Magnetic moments of Mn2Fe2Ta2O9 (P-3c1)

The starting structure is that of Mg2Ni2Ta2O9 (P-3c1), with Ni replaced by Fe, and Mg replaced by Mn.

VASP relaxed the atoms and the lattice in PBE+U, with PBE PAW potentials (O, Mn_pv, Fe_pv, Ta_pv), a 520 eV cutoff, Gaussian smearing of 0.05 eV, U = 3.9 eV on Mn d, U = 5.3 eV on Fe d and 5×5×2 k-points along the computed cell's own vectors. r2SCAN was run once at that geometry, with no U, from the same starting spins. The spins are collinear and spin–orbit coupling is left out, so no moment has an orbital part. An atom's moment is the part within a sphere round it, so the atoms' moments needn't add up to the cell's. In a test, such moments on V to Ni lay typically 0.2 to 0.4 μB from measured ordered moments. In a test, a search of spin orders like the one below ended with antiparallel spins for three in four known antiferromagnets, and with parallel ones for seven in eight ferromagnets.

Computing times, on virtual CPUs of a shared Intel Xeon server
Method | k-points | Work | Runs | Total CPU time
PBE+U (VASP) | 5×5×2 | 1 cell of 30 atoms, relaxed | 7 | 4.5 h
r2SCAN (VASP) | 5×5×2 | 1 cell of 30 atoms, fixed geometry | 1 | 89 min
A total includes any relaxation, mostly from another method's geometry, and further runs for band edges, spin states, other properties or references, whose cells and meshes can differ.

The PBE+U formation energy is against the pure elements, each relaxed by the same method but with no U on Mn or Fe. It includes the fitted corrections of Wang et al. (2021) that the Materials Project uses: −0.687 eV for each O, −1.668 eV for each Mn and −2.256 eV for each Fe. In a test on known compounds, such values lay typically 0.05 eV per atom from measured enthalpies, and over 0.18 in one case of ten. It doesn't show whether the crystal is stable against other compounds.

The crystal is trigonal (P-3c1). Its 30-atom cell in fractional coordinates:
a, b, c = 5.364, 5.364, 14.286 Å; α, β, γ = 90°, 90°, 120°
O 0.3332 0.0218 0.4162
O 0.6886 0.6668 0.4162
O 0.9782 0.3114 0.4162
O 0.6886 0.0218 0.9162
O 0.3332 0.3114 0.9162
O 0.9782 0.6668 0.9162
O 0.6668 0.9782 0.5838
O 0.3114 0.3332 0.5838
O 0.0218 0.6886 0.5838
O 0.3114 0.9782 0.0838
O 0.6668 0.6886 0.0838
O 0.0218 0.3332 0.0838
O 0.2766 0.2766 0.25
O 0 0.7234 0.25
O 0.7234 0 0.25
O 0 0.2766 0.75
O 0.2766 0 0.75
O 0.7234 0.7234 0.75
Mn 0.3333 0.6667 0.1943
Mn 0.3333 0.6667 0.6943
Mn 0.6667 0.3333 0.8057
Mn 0.6667 0.3333 0.3057
Fe 0.3333 0.6667 0.4852
Fe 0.3333 0.6667 0.9852
Fe 0.6667 0.3333 0.5148
Fe 0.6667 0.3333 0.0148
Ta 0 0 0.1421
Ta 0 0 0.6421
Ta 0 0 0.8579
Ta 0 0 0.3579

Spin moments in μB, in the same order of atoms:
PBE+U: −0.01 −0.01 −0.01 −0.01 −0.01 −0.01 0.01 0.01 0.01 0.01 0.01 0.01 0.00 0.00 0.00 0.00 0.00 0.00 4.59 4.59 −4.59 −4.59 3.74 3.74 −3.74 −3.74 −0.02 −0.02 0.02 0.02
r2SCAN: −0.01 −0.01 −0.01 −0.01 −0.01 −0.01 0.02 0.02 0.02 0.02 0.02 0.02 0.00 0.00 0.00 0.00 0.00 0.00 4.48 4.48 −4.48 −4.48 3.64 3.64 −3.64 −3.64 −0.02 −0.02 0.02 0.02

Property | Method and value
Net spin moment of the 30-atom cell | PBE+U gives 0.00 μB, r2SCAN gives 0.00 μB
Formation energy | PBE+U gives −2.531 eV/atom
Volume | PBE+U gives 11.87 Å³ per atom

In PBE+U the state given has antiparallel spins that cancel, and a gap at the computed k-points. Its spins started with sizes of 5 μB on Mn and 5 μB on Fe. The crystal was first relaxed from a start with parallel spins, and two other patterns of signs were then tried at that geometry. The lower lay 22 meV per atom of Fe or Mn below the first state, so it was relaxed in its turn and is the one given. The first had parallel spins, with a net moment of 36.00 μB for this cell. An order that wasn't tried may lie lower. The relaxation kept the symmetry of the atoms and their starting spins. Any distortions of under 0.02 Å were then averaged out.